Relaxed structures: Hf2Ti3N5

A uniaxial stress strained Hf2Ti3N5 along [0001]. Positive strain is tensile. Indices refer to the conventional cell of the ordered crystal (R-3m). On the cubic axes of the simpler crystal in which Ti and Hf aren't told apart, [0001] is of the type <111>. The atoms and the rest of the lattice relaxed, so that the only stress is the imposed one.

Hf2Ti3N5 (R-3m), relaxed in PBEsol (VASP):
{"group": "R-3m", "cell": {"a": 3.066, "c": 37.373}, "sites": [["Hf", "6c", 0, 0, 0.2026], ["N", "3b", 0, 0, 0.5], ["N", "6c", 0, 0, 0.0958], ["N", "6c", 0, 0, 0.3016], ["Ti", "3a", 0, 0, 0], ["Ti", "6c", 0, 0, 0.3968]]}

Hf2Ti3N5 (R-3m), +0.8% uniaxial strain along [0001], relaxed in PBEsol (VASP):
{"group": "R-3m", "cell": {"a": 3.059, "c": 37.672}, "sites": [["Hf", "6c", 0, 0, 0.2025], ["N", "3b", 0, 0, 0.5], ["N", "6c", 0, 0, 0.0958], ["N", "6c", 0, 0, 0.3016], ["Ti", "3a", 0, 0, 0], ["Ti", "6c", 0, 0, 0.3968]]}

Hf2Ti3N5 (R-3m), +1.6% uniaxial strain along [0001], relaxed in PBEsol (VASP):
{"group": "R-3m", "cell": {"a": 3.053, "c": 37.971}, "sites": [["Hf", "6c", 0, 0, 0.2025], ["N", "3b", 0, 0, 0.5], ["N", "6c", 0, 0, 0.0958], ["N", "6c", 0, 0, 0.3016], ["Ti", "3a", 0, 0, 0], ["Ti", "6c", 0, 0, 0.3968]]}

Hf2Ti3N5 (R-3m), +2.4% uniaxial strain along [0001], relaxed in PBEsol (VASP):
{"group": "R-3m", "cell": {"a": 3.046, "c": 38.27}, "sites": [["Hf", "6c", 0, 0, 0.2025], ["N", "3b", 0, 0, 0.5], ["N", "6c", 0, 0, 0.0957], ["N", "6c", 0, 0, 0.3016], ["Ti", "3a", 0, 0, 0], ["Ti", "6c", 0, 0, 0.3968]]}

Hf2Ti3N5 (R-3m), +2.4% uniaxial strain along [0001], other dimensions held, relaxed in PBEsol (VASP):
{"group": "R-3m", "cell": {"a": 3.066, "c": 38.27}, "sites": [["Hf", "6c", 0, 0, 0.2025], ["N", "3b", 0, 0, 0.5], ["N", "6c", 0, 0, 0.0959], ["N", "6c", 0, 0, 0.3015], ["Ti", "3a", 0, 0, 0], ["Ti", "6c", 0, 0, 0.3968]]}
